Relaxed structures: MgCoNi2B

In MgCoNi2B, every Ni atom was replaced by Fe, Cu or Pt. Each began in the structure of MgCoNi2B, and the atoms and the lattice relaxed within its symmetry.

MgCoNi2B (P4/mmm), relaxed in PBEsol (our DFT code):
{"group": "P4/mmm", "cell": {"a": 3.811, "c": 3.779}, "sites": [["B", "1d", 0.5, 0.5, 0.5], ["Co", "1c", 0.5, 0.5, 0], ["Mg", "1a", 0, 0, 0], ["Ni", "2e", 0, 0.5, 0.5]]}

MgCoNi2B (P4/mmm), relaxed in LDA (GPAW):
{"group": "P4/mmm", "cell": {"a": 3.77, "c": 3.746}, "sites": [["B", "1d", 0.5, 0.5, 0.5], ["Co", "1c", 0.5, 0.5, 0], ["Mg", "1a", 0, 0, 0], ["Ni", "2e", 0, 0.5, 0.5]]}

MgCoNi2B (P4/mmm), relaxed in HSE06 (our DFT code):
{"group": "P4/mmm", "cell": {"a": 3.813, "c": 3.765}, "sites": [["B", "1d", 0.5, 0.5, 0.5], ["Co", "1c", 0.5, 0.5, 0], ["Mg", "1a", 0, 0, 0], ["Ni", "2e", 0, 0.5, 0.5]]}

MgCoFe2B (P4/mmm), spin-polarized, relaxed in PBEsol (our DFT code):
{"group": "P4/mmm", "cell": {"a": 3.833, "c": 3.834}, "sites": [["B", "1d", 0.5, 0.5, 0.5], ["Co", "1c", 0.5, 0.5, 0], ["Fe", "2e", 0, 0.5, 0.5], ["Mg", "1a", 0, 0, 0]]}

MgCoCu2B (P4/mmm), relaxed in PBEsol (our DFT code):
{"group": "P4/mmm", "cell": {"a": 3.929, "c": 3.798}, "sites": [["B", "1d", 0.5, 0.5, 0.5], ["Co", "1c", 0.5, 0.5, 0], ["Cu", "2e", 0, 0.5, 0.5], ["Mg", "1a", 0, 0, 0]]}

MgCoPt2B (P4/mmm), unstable to distortion according to a learned potential, relaxed in PBEsol (our DFT code):
{"group": "P4/mmm", "cell": {"a": 4.14, "c": 3.822}, "sites": [["B", "1d", 0.5, 0.5, 0.5], ["Co", "1c", 0.5, 0.5, 0], ["Mg", "1a", 0, 0, 0], ["Pt", "2e", 0, 0.5, 0.5]]}

MgCoPt2B (P4/mmm), unstable to distortion according to a learned potential, relaxed in LDA (GPAW):
{"group": "P4/mmm", "cell": {"a": 4.108, "c": 3.789}, "sites": [["B", "1d", 0.5, 0.5, 0.5], ["Co", "1c", 0.5, 0.5, 0], ["Mg", "1a", 0, 0, 0], ["Pt", "2e", 0, 0.5, 0.5]]}

MgCoPt2B (P4/mmm), unstable to distortion according to a learned potential, relaxed in HSE06 (our DFT code):
{"group": "P4/mmm", "cell": {"a": 4.14, "c": 3.82}, "sites": [["B", "1d", 0.5, 0.5, 0.5], ["Co", "1c", 0.5, 0.5, 0], ["Mg", "1a", 0, 0, 0], ["Pt", "2e", 0, 0.5, 0.5]]}

MgCoPt2B (P4/mmm), held on the lattice of MgCoNi2B, spin-polarized, relaxed in r2SCAN (our DFT code):
{"group": "P4/mmm", "cell": {"a": 3.817, "c": 3.785}, "sites": [["B", "1d", 0.5, 0.5, 0.5], ["Co", "1c", 0.5, 0.5, 0], ["Mg", "1a", 0, 0, 0], ["Pt", "2e", 0, 0.5, 0.5]]}

MgCoPt2B (P4/mmm), held on the lattice of MgCoNi2B, spin-polarized, relaxed in PBEsol (our DFT code):
{"group": "P4/mmm", "cell": {"a": 3.811, "c": 3.779}, "sites": [["B", "1d", 0.5, 0.5, 0.5], ["Co", "1c", 0.5, 0.5, 0], ["Mg", "1a", 0, 0, 0], ["Pt", "2e", 0, 0.5, 0.5]]}
